Relaxed structures: ZrFeCo4

Biaxial strain was applied to ZrFeCo4 in the (001) plane. Positive strain is tensile. The atoms and the rest of the lattice relaxed, so that the only stress is the imposed one.

ZrFeCo4 (F-43m), spin-polarized, relaxed in LDA (our DFT code):
{"group": "F-43m", "cell": {"a": 6.566}, "sites": [["Co", "16e", 0.1242, 0.1242, 0.3758], ["Fe", "4d", 0.25, 0.25, 0.75], ["Zr", "4a", 0, 0, 0]]}

ZrFeCo4 (F-43m), -1.2% biaxial strain in the (001) plane, spin-polarized, relaxed in PBEsol (VASP):
{"group": "I-4m2", "cell": {"a": 4.639, "c": 6.724}, "sites": [["Co", "8i", 0, 0.2477, 0.3748], ["Fe", "2d", 0, 0.5, 0.75], ["Zr", "2a", 0, 0, 0]]}

ZrFeCo4 (F-43m), -1.2% biaxial strain in the (001) plane, spin-polarized, relaxed in LDA (our DFT code):
{"group": "I-4m2", "cell": {"a": 4.587, "c": 6.649}, "sites": [["Co", "8i", 0, 0.2475, 0.3748], ["Fe", "2d", 0, 0.5, 0.75], ["Zr", "2a", 0, 0, 0]]}

ZrFeCo4 (F-43m), -1.2% biaxial strain in the (001) plane, spin-polarized, relaxed in r2SCAN (our DFT code):
{"group": "I-4m2", "cell": {"a": 4.707, "c": 6.853}, "sites": [["Co", "8i", 0, 0.2486, 0.3746], ["Fe", "2d", 0, 0.5, 0.75], ["Zr", "2a", 0, 0, 0]]}

ZrFeCo4 (F-43m), -2.4% biaxial strain in the (001) plane, spin-polarized, relaxed in PBEsol (VASP):
{"group": "I-4m2", "cell": {"a": 4.583, "c": 6.814}, "sites": [["Co", "8i", 0, 0.2469, 0.3738], ["Fe", "2d", 0, 0.5, 0.75], ["Zr", "2a", 0, 0, 0]]}

ZrFeCo4 (F-43m), -2.4% biaxial strain in the (001) plane, spin-polarized, relaxed in LDA (our DFT code):
{"group": "I-4m2", "cell": {"a": 4.531, "c": 6.738}, "sites": [["Co", "8i", 0, 0.2466, 0.3738], ["Fe", "2d", 0, 0.5, 0.75], ["Zr", "2a", 0, 0, 0]]}

ZrFeCo4 (F-43m), -2.4% biaxial strain in the (001) plane, spin-polarized, relaxed in r2SCAN (our DFT code):
{"group": "I-4m2", "cell": {"a": 4.65, "c": 6.976}, "sites": [["Co", "8i", 0, 0.2479, 0.3739], ["Fe", "2d", 0, 0.5, 0.75], ["Zr", "2a", 0, 0, 0]]}

ZrFeCo4 (F-43m), -3.6% biaxial strain in the (001) plane, spin-polarized, relaxed in PBEsol (VASP):
{"group": "I-4m2", "cell": {"a": 4.526, "c": 6.913}, "sites": [["Co", "8i", 0, 0.2461, 0.3729], ["Fe", "2d", 0, 0.5, 0.75], ["Zr", "2a", 0, 0, 0]]}

ZrFeCo4 (F-43m), -3.6% biaxial strain in the (001) plane, spin-polarized, relaxed in LDA (our DFT code):
{"group": "I-4m2", "cell": {"a": 4.475, "c": 6.834}, "sites": [["Co", "8i", 0, 0.2458, 0.3727], ["Fe", "2d", 0, 0.5, 0.75], ["Zr", "2a", 0, 0, 0]]}

ZrFeCo4 (F-43m), -3.6% biaxial strain in the (001) plane, spin-polarized, relaxed in r2SCAN (our DFT code):
{"group": "I-4m2", "cell": {"a": 4.593, "c": 7.093}, "sites": [["Co", "8i", 0, 0.2472, 0.3732], ["Fe", "2d", 0, 0.5, 0.75], ["Zr", "2a", 0, 0, 0]]}

ZrFeCo4 (F-43m), -3.6% biaxial strain in the (001) plane, other dimensions held, spin-polarized, relaxed in PBEsol (VASP):
{"group": "I-4m2", "cell": {"a": 4.526, "c": 6.64}, "sites": [["Co", "8i", 0, 0.2473, 0.3744], ["Fe", "2d", 0, 0.5, 0.75], ["Zr", "2a", 0, 0, 0]]}

ZrFeCo4 (F-43m), -3.6% biaxial strain in the (001) plane, other dimensions held, spin-polarized, relaxed in LDA (our DFT code):
{"group": "I-4m2", "cell": {"a": 4.475, "c": 6.565}, "sites": [["Co", "8i", 0, 0.2471, 0.3744], ["Fe", "2d", 0, 0.5, 0.75], ["Zr", "2a", 0, 0, 0]]}

ZrFeCo4 (F-43m), -3.6% biaxial strain in the (001) plane, other dimensions held, spin-polarized, relaxed in r2SCAN (our DFT code):
{"group": "I-4m2", "cell": {"a": 4.593, "c": 6.738}, "sites": [["Co", "8i", 0, 0.2483, 0.3745], ["Fe", "2d", 0, 0.5, 0.75], ["Zr", "2a", 0, 0, 0]]}
